Crystal record: TaAlRu2 (Pmma)

TaAlRu2 was built from TaNbRu2 (Pmma; itself made from TaRu by substitution) by replacing Nb by Al.

VASP relaxed the cell in PBEsol, with PBE PAW potentials (Al, Ru_pv, Ta_pv), a 450 eV cutoff, Gaussian smearing of 0.1 eV. A copy was also relaxed with the machine-learned potential PET-OMat-S.

Computing times, on virtual CPUs of a shared server
Method | k-points | One run
PBEsol (VASP) | 8×10×4 | 3.2 min on 1 CPU
r2SCAN (VASP) | 8×10×4 | 2.4 min on 4 CPUs
PET-OMat-S | n/a | under 1 s on 1 CPU
One run is the wall time to compute the 8-atom cell from scratch, at fixed geometry with those k-points, plus any analysis of its bands, orbitals and charges, which differs between methods.

The density of states is a broadened average over interpolated bands, and can be 20% or more from the value at the Fermi level itself.

The crystal is orthorhombic (Pmma). Its primitive cell in extended XYZ format, in Å:
8
Lattice="4.3349 0 0 0 3.0969 0 0 0 8.6016" pbc="T T T"
Al 3.251 1.548 7.555
Al 1.084 1.548 1.046
Ru 3.251 0 5.362
Ru 1.084 0 7.547
Ru 3.251 0 1.054
Ru 1.084 0 3.239
Ta 1.084 1.548 5.486
Ta 3.251 1.548 3.115

Property | Method and value
Formation energy (eV/atom) | PBEsol gives −0.620, PET-OMat-S gives −0.632
Volume per atom (Å³) | PBEsol gives 14.43, PET-OMat-S gives 14.86
Bulk modulus (GPa) | PET-OMat-S gives 223
Density of states at E_F (states/eV per atom) | PBEsol gives 0.16

It has no band gap in PBEsol, and the states at the Fermi level are mainly Ru d and Ta d.

A sample of this composition has been made, with a cell that fits Fm-3m (Tseng et al., 2017).

At 0 K, PET-OMat-S finds no imaginary vibration in a supercell of 64 atoms.